Relaxed structures: WRu2Si

In WRu2Si, every W atom was replaced by V, Mo or Ta. Each began in the structure of WRu2Si, and the atoms and the lattice relaxed within its symmetry.

WRu2Si (P4/mmm), relaxed in BEEF-vdW (VASP):
{"group": "P4/mmm", "cell": {"a": 2.876, "c": 6.673}, "sites": [["Ru", "2g", 0, 0, 0.2823], ["Si", "1d", 0.5, 0.5, 0.5], ["W", "1c", 0.5, 0.5, 0]]}

WRu2Si (P4/mmm), relaxed in LDA (VASP):
{"group": "P4/mmm", "cell": {"a": 2.833, "c": 6.572}, "sites": [["Ru", "2g", 0, 0, 0.2813], ["Si", "1d", 0.5, 0.5, 0.5], ["W", "1c", 0.5, 0.5, 0]]}

VRu2Si (P4/mmm), relaxed in PBEsol (Quantum ESPRESSO):
{"group": "P4/mmm", "cell": {"a": 2.908, "c": 5.976}, "sites": [["Ru", "2g", 0, 0, 0.2643], ["Si", "1d", 0.5, 0.5, 0.5], ["V", "1c", 0.5, 0.5, 0]]}

VRu2Si (P4/mmm), relaxed in BEEF-vdW (VASP):
{"group": "P4/mmm", "cell": {"a": 2.94, "c": 6.06}, "sites": [["Ru", "2g", 0, 0, 0.2655], ["Si", "1d", 0.5, 0.5, 0.5], ["V", "1c", 0.5, 0.5, 0]]}

VRu2Si (P4/mmm), relaxed in LDA (VASP):
{"group": "P4/mmm", "cell": {"a": 2.895, "c": 5.943}, "sites": [["Ru", "2g", 0, 0, 0.2636], ["Si", "1d", 0.5, 0.5, 0.5], ["V", "1c", 0.5, 0.5, 0]]}

MoRu2Si (P4/mmm), relaxed in BEEF-vdW (VASP):
{"group": "P4/mmm", "cell": {"a": 2.882, "c": 6.622}, "sites": [["Mo", "1c", 0.5, 0.5, 0], ["Ru", "2g", 0, 0, 0.2817], ["Si", "1d", 0.5, 0.5, 0.5]]}

MoRu2Si (P4/mmm), relaxed in LDA (VASP):
{"group": "P4/mmm", "cell": {"a": 2.837, "c": 6.516}, "sites": [["Mo", "1c", 0.5, 0.5, 0], ["Ru", "2g", 0, 0, 0.2804], ["Si", "1d", 0.5, 0.5, 0.5]]}

TaRu2Si (P4/mmm), relaxed in PBEsol (Quantum ESPRESSO):
{"group": "P4/mmm", "cell": {"a": 2.936, "c": 6.401}, "sites": [["Ru", "2g", 0, 0, 0.2809], ["Si", "1d", 0.5, 0.5, 0.5], ["Ta", "1c", 0.5, 0.5, 0]]}

TaRu2Si (P4/mmm), relaxed in BEEF-vdW (VASP):
{"group": "P4/mmm", "cell": {"a": 2.969, "c": 6.486}, "sites": [["Ru", "2g", 0, 0, 0.2816], ["Si", "1d", 0.5, 0.5, 0.5], ["Ta", "1c", 0.5, 0.5, 0]]}

TaRu2Si (P4/mmm), relaxed in LDA (VASP):
{"group": "P4/mmm", "cell": {"a": 2.923, "c": 6.38}, "sites": [["Ru", "2g", 0, 0, 0.2808], ["Si", "1d", 0.5, 0.5, 0.5], ["Ta", "1c", 0.5, 0.5, 0]]}

TaRu2Si (P4/mmm), held on the lattice of WRu2Si, relaxed in r2SCAN (VASP):
{"group": "P4/mmm", "cell": {"a": 2.858, "c": 6.619}, "sites": [["Ru", "2g", 0, 0, 0.2839], ["Si", "1d", 0.5, 0.5, 0.5], ["Ta", "1c", 0.5, 0.5, 0]]}

TaRu2Si (P4/mmm), held on the lattice of WRu2Si, relaxed in PBEsol (Quantum ESPRESSO):
{"group": "P4/mmm", "cell": {"a": 2.843, "c": 6.596}, "sites": [["Ru", "2g", 0, 0, 0.2835], ["Si", "1d", 0.5, 0.5, 0.5], ["Ta", "1c", 0.5, 0.5, 0]]}

TaRu2Si (P4/mmm), held on the lattice of WRu2Si, relaxed in BEEF-vdW (VASP):
{"group": "P4/mmm", "cell": {"a": 2.876, "c": 6.672}, "sites": [["Ru", "2g", 0, 0, 0.2842], ["Si", "1d", 0.5, 0.5, 0.5], ["Ta", "1c", 0.5, 0.5, 0]]}

TaRu2Si (P4/mmm), held on the lattice of WRu2Si, relaxed in LDA (VASP):
{"group": "P4/mmm", "cell": {"a": 2.833, "c": 6.571}, "sites": [["Ru", "2g", 0, 0, 0.2833], ["Si", "1d", 0.5, 0.5, 0.5], ["Ta", "1c", 0.5, 0.5, 0]]}
